Relaxed structures: InAl6P7

One point defect at a time was put into InAl6P7: P vacancy (site 3 of 4); In interstitial. The perfect cell has 28 atoms. Its lattice was held, and the atoms relaxed.

InAl6P7 (I-4m2), relaxed in r2SCAN:
{"group": "I-4m2", "cell": {"a": 3.914, "c": 38.797}, "sites": [["Al", "4e", 0, 0, 0.0753], ["Al", "4e", 0, 0, 0.2151], ["Al", "4e", 0, 0, 0.3548], ["In", "2b", 0, 0, 0.5], ["P", "2c", 0, 0.5, 0.25], ["P", "4f", 0, 0.5, 0.1102], ["P", "4f", 0, 0.5, 0.5409], ["P", "4f", 0, 0.5, 0.6801]]}

InAl6P7 (I-4m2), relaxed in PBEsol:
{"group": "I-4m2", "cell": {"a": 3.908, "c": 38.684}, "sites": [["Al", "4e", 0, 0, 0.0751], ["Al", "4e", 0, 0, 0.215], ["Al", "4e", 0, 0, 0.3549], ["In", "2b", 0, 0, 0.5], ["P", "2c", 0, 0.5, 0.25], ["P", "4f", 0, 0.5, 0.1101], ["P", "4f", 0, 0.5, 0.5407], ["P", "4f", 0, 0.5, 0.6801]]}

InAl6P7 (I-4m2), relaxed in r2SCAN+D3(BJ):
{"group": "I-4m2", "cell": {"a": 3.898, "c": 38.632}, "sites": [["Al", "4e", 0, 0, 0.0753], ["Al", "4e", 0, 0, 0.2151], ["Al", "4e", 0, 0, 0.3548], ["In", "2b", 0, 0, 0.5], ["P", "2c", 0, 0.5, 0.25], ["P", "4f", 0, 0.5, 0.1103], ["P", "4f", 0, 0.5, 0.5409], ["P", "4f", 0, 0.5, 0.6801]]}

A neutral P vacancy (site 3 of 4) in InAl6P7 (I-4m2), 28-atom cell, relaxed in r2SCAN:
27
Lattice="3.9141 3.9141 0 3.9141 -3.9141 0 -1.957 -1.957 -19.3983" pbc="T T T"
P 2.019 -3.918 -17.835
P 2.016 0.001 -17.836
Al 1.963 -1.958 -16.486
Al 1.959 1.955 -16.482
P -0.012 -1.962 -15.097
P 3.901 -1.955 -15.094
Al 3.847 -3.916 -13.73
Al 3.851 -0.001 -13.712
P 1.888 -3.916 -12.333
P 1.863 -0.001 -12.335
Al 1.816 -1.956 -10.96
Al 5.73 -1.961 -10.96
P 3.762 -1.824 -9.552
P 3.763 1.822 -9.552
Al 3.353 -3.915 -8.663
Al 3.444 -0.001 -7.757
P 5.737 -0.001 -6.963
Al 2.223 -1.872 -5.814
Al 2.223 1.869 -5.814
P 4.159 -2.005 -4.408
P 4.159 2.002 -4.408
Al 4.12 -0.002 -3.062
Al 0.16 -0.002 -2.99
P 2.138 -0.002 -1.679
P 6.02 -0.001 -1.648
In 2.034 -1.947 -0.055
In 2.034 1.944 -0.058

A neutral P vacancy (site 3 of 4) in InAl6P7 (I-4m2), 28-atom cell, relaxed in PBEsol:
27
Lattice="3.908 3.908 0 3.908 -3.908 0 -1.954 -1.954 -19.342" pbc="T T T"
P 2.019 -3.913 -17.794
P 2.016 0.002 -17.794
Al 1.966 -1.955 -16.442
Al 1.96 1.953 -16.437
P -0.005 -1.961 -15.052
P 3.901 -1.95 -15.048
Al 3.85 -3.91 -13.686
Al 3.853 0 -13.662
P 1.898 -3.91 -12.287
P 1.868 -0.001 -12.286
Al 1.827 -1.956 -10.912
Al 5.735 -1.954 -10.912
P 3.771 -1.804 -9.503
P 3.772 1.802 -9.504
Al 3.352 -3.909 -8.63
Al 3.421 -0.001 -7.736
P 5.708 -0.001 -6.938
Al 2.207 -1.85 -5.815
Al 2.206 1.847 -5.815
P 4.142 -2.004 -4.409
P 4.142 2 -4.41
Al 4.107 -0.002 -3.067
Al 0.143 -0.002 -2.985
P 2.127 -0.003 -1.683
P 5.998 -0.001 -1.641
In 2.031 -1.94 -0.06
In 2.031 1.937 -0.064

A neutral P vacancy (site 3 of 4) in InAl6P7 (I-4m2), 28-atom cell, relaxed in r2SCAN+D3(BJ):
27
Lattice="3.8979 3.8979 0 3.8979 -3.8979 0 -1.949 -1.949 -19.3161" pbc="T T T"
P 2.01 -3.902 -17.76
P 2.007 0.002 -17.76
Al 1.957 -1.95 -16.415
Al 1.952 1.948 -16.411
P -0.009 -1.955 -15.031
P 3.887 -1.946 -15.027
Al 3.835 -3.9 -13.668
Al 3.838 0 -13.649
P 1.886 -3.899 -12.278
P 1.86 -0.001 -12.276
Al 1.817 -1.95 -10.907
Al 5.714 -1.95 -10.907
P 3.755 -1.813 -9.504
P 3.756 1.811 -9.504
Al 3.352 -3.899 -8.615
Al 3.422 -0.001 -7.726
P 5.708 -0.001 -6.934
Al 2.205 -1.855 -5.799
Al 2.205 1.852 -5.799
P 4.135 -1.998 -4.397
P 4.134 1.995 -4.397
Al 4.1 -0.002 -3.057
Al 0.151 -0.002 -2.982
P 2.126 -0.002 -1.68
P 5.99 -0.001 -1.643
In 2.023 -1.937 -0.057
In 2.023 1.934 -0.06

A neutral In interstitial in InAl6P7 (I-4m2), 28-atom cell, relaxed in r2SCAN:
29
Lattice="3.9141 3.9141 0 3.9141 -3.9141 0 -1.957 -1.957 -19.3983" pbc="T T T"
In -0.096 -2.556 -18.319
P 2.061 -4.035 -17.771
P 1.906 -0.056 -17.564
Al 1.926 -2.068 -16.346
Al 5.736 -1.994 -16.266
P -0.062 -2.018 -15.005
P 3.814 -1.986 -14.946
Al -0.057 -0.067 -13.665
Al 3.834 -0.025 -13.637
P 1.896 -3.974 -12.349
P 1.882 -0.051 -12.327
Al 1.899 -2.02 -11.022
Al 5.803 -2.007 -11.012
P 3.849 -2.015 -9.692
P 3.856 1.892 -9.706
Al -0.05 -0.068 -8.386
Al 3.851 -0.058 -8.377
P 1.897 -0.061 -7.05
P 5.82 -0.075 -7.071
Al 1.931 -2.037 -5.761
Al 5.805 -2.014 -5.733
P 3.885 1.857 -4.451
P 3.853 -2.019 -4.394
Al -0.038 -0.134 -3.132
Al 3.804 -0.031 -3.053
P 5.815 -0.048 -1.832
P 1.837 0.103 -1.627
In 3.318 -2.053 -1.078
In 2.222 2.219 -0.002

A neutral In interstitial in InAl6P7 (I-4m2), 28-atom cell, relaxed in r2SCAN+D3(BJ):
29
Lattice="3.8979 3.8979 0 3.8979 -3.8979 0 -1.949 -1.949 -19.3161" pbc="T T T"
In -0.084 -2.532 -18.244
P 2.066 -4.035 -17.708
P 1.924 -0.074 -17.497
Al 1.93 -2.081 -16.281
Al 5.718 -2.001 -16.201
P -0.053 -2.02 -14.95
P 3.805 -1.989 -14.885
Al -0.052 -0.078 -13.611
Al 3.822 -0.033 -13.583
P 1.892 -3.964 -12.3
P 1.878 -0.056 -12.277
Al 1.892 -2.017 -10.977
Al 5.778 -2.003 -10.966
P 3.832 -2.008 -9.65
P 3.839 1.883 -9.666
Al -0.055 -0.069 -8.35
Al 3.83 -0.057 -8.339
P 1.883 -0.057 -7.016
P 5.79 -0.071 -7.039
Al 1.916 -2.024 -5.733
Al 5.768 -2.001 -5.705
P 3.827 -2.002 -4.366
P 3.858 1.856 -4.432
Al -0.053 -0.129 -3.114
Al 3.766 -0.019 -3.035
P 5.772 -0.024 -1.818
P 1.812 0.116 -1.608
In 3.316 -2.032 -1.072
In 2.239 2.237 0
